Monoclinic In3Ga3N4Bi2 from first principles

This crystal was built from In3Ga3As4Sb2 (Cm; itself made from GaAs by substitution) by replacing As by N, then replacing Sb by Bi.

The geometry is from PBEsol (VASP, 520 eV cutoff) under symmetry constraints. Values from the machine-learned potential MACE-MPA-0 follow a separate relaxation.

Computing times, on virtual CPUs of a shared server
Method | k-points | One run
PBEsol (VASP) | 10×10×4 | 3.1 min on 16 CPUs
r2SCAN (VASP) | 10×10×4 | 5.8 min on 16 CPUs
MACE-MPA-0 | n/a | under 1 s on 1 CPU
One run is the wall time to compute the 12-atom cell from scratch, at fixed geometry with those k-points, plus any analysis of its bands, orbitals and charges, which differs between methods.

A machine-learned potential finds that this structure, once disturbed, distorts and gains at least 15 meV per atom. The density of states is a broadened average over interpolated bands, and can be 20% or more from the value at the Fermi level itself.

The crystal is monoclinic (Cm). Its primitive cell in extended XYZ format, in Å:
12
Lattice="-3.3804 0 0 1.6902 -2.1864 5.9158 0 11.1285 0.3522" pbc="T T T"
Ga -1.69 -0.211 0.803
Ga -1.69 3.513 5.873
Ga -1.69 7.77 1.655
N -1.69 9.558 2.517
N 0 8.103 5.266
N 0 7.575 0.577
N -1.69 6.277 2.899
In -1.69 6.857 4.923
In 0 -1.299 3.571
In 0 4.959 2.488
Bi 0 2.373 3.815
Bi 0 2.085 0.327

Formation energy (eV/atom): PBEsol gives −0.004, MACE-MPA-0 gives 0.022
Volume per atom (Å³): PBEsol gives 18.76, MACE-MPA-0 gives 19.80
Bulk modulus (GPa): MACE-MPA-0 gives 39
Density of states within 0.4 eV of E_F (states/eV per atom): PBEsol gives 0.22

It has no band gap in PBEsol.

At 0 K, MACE-MPA-0 finds it unstable, with imaginary vibration in a supercell of 24 atoms (down to 46i cm⁻¹).